Relaxed structures: LaZn2Al2

One point defect at a time was put into LaZn2Al2: Al vacancy; Zn-on-La antisite; La interstitial. The perfect cell has 25 atoms. Its lattice was held, and the atoms relaxed.

LaZn2Al2 (I4/mmm), relaxed in PBEsol:
{"group": "I4/mmm", "cell": {"a": 4.214, "c": 10.866}, "sites": [["Al", "4d", 0, 0.5, 0.25], ["La", "2a", 0, 0, 0], ["Zn", "4e", 0, 0, 0.3874]]}

A neutral Al vacancy in LaZn2Al2 (I4/mmm), 25-atom cell, relaxed in PBEsol:
{"group": "I-4", "cell": {"a": 9.422, "c": 10.866}, "sites": [["Al", "2c", 0, 0.5, 0.25], ["Al", "8g", 0.0954, 0.2051, 0.2487], ["Al", "8g", 0.1058, 0.1931, 0.7478], ["La", "2b", 0, 0, 0.5], ["La", "8g", 0.1015, 0.7029, 0.9957], ["Zn", "4e", 0, 0, 0.113], ["Zn", "8g", 0.0965, 0.6945, 0.3958], ["Zn", "8g", 0.099, 0.6982, 0.6246]]}

A neutral Zn-on-La antisite in LaZn2Al2 (I4/mmm), 25-atom cell, relaxed in PBEsol:
25
Lattice="-6.3205 -2.1068 -5.4329 -6.3205 -2.1068 5.4329 -2.1068 6.3205 5.4329" pbc="T T T"
Al -8.444 -2.17 -2.678
Al -6.346 -0.036 -2.664
La -4.219 -0.059 0.014
La -8.443 -0.042 0.014
Zn -10.557 -2.158 1.243
Zn -2.136 2.036 1.246
Zn -10.495 2.082 1.231
Zn -6.358 2.112 1.228
Al -8.444 -2.17 2.706
Al -10.557 -0.043 2.73
Al -6.346 -0.036 2.693
Al -8.427 2.065 2.749
Al -4.237 2.064 2.732
Al -6.328 4.179 2.762
Zn -8.457 -0.071 4.215
Zn -4.236 -0.051 4.218
Zn -12.679 0.005 4.234
Zn -8.446 4.173 4.24
Zn -4.175 4.189 4.23
Zn -6.343 -1.016 5.447
La -10.556 2.059 5.447
La -6.343 2.104 5.447
Zn -8.446 4.173 6.655
Al -8.427 2.065 8.145
Al -6.328 4.179 8.132

A neutral La interstitial in LaZn2Al2 (I4/mmm), 25-atom cell, relaxed in PBEsol:
26
Lattice="-6.3205 -2.1068 -5.4329 -6.3205 -2.1068 5.4329 -2.1068 6.3205 5.4329" pbc="T T T"
Al -8.172 -2.055 -2.735
Al -6.321 0 -2.615
Zn -9.983 -2.257 -1.174
Zn -6.359 -1.959 -0.927
Zn -6.282 1.959 -0.927
La -3.848 -0.056 0.027
La -8.793 0.056 0.027
La -8.373 4.005 0.184
Al -6.321 0 1.092
Zn -10.672 -2.114 1.185
Zn -1.969 2.114 1.185
Zn -10.534 2.107 1.344
Zn -6.272 2.32 1.537
Al -8.556 -1.987 2.73
Al -10.79 -0.052 2.698
Al -4.085 1.987 2.73
Al -8.441 2.187 2.859
Al -6.418 4.38 2.888
La -6.321 0 3.829
Zn -4.214 4.214 4.14
Zn -8.979 0.15 4.259
La -6.375 2.316 5.616
La -10.534 2.107 5.686
Zn -8.476 4.001 6.97
Al -8.33 1.941 8.321
Al -6.307 4.134 8.292
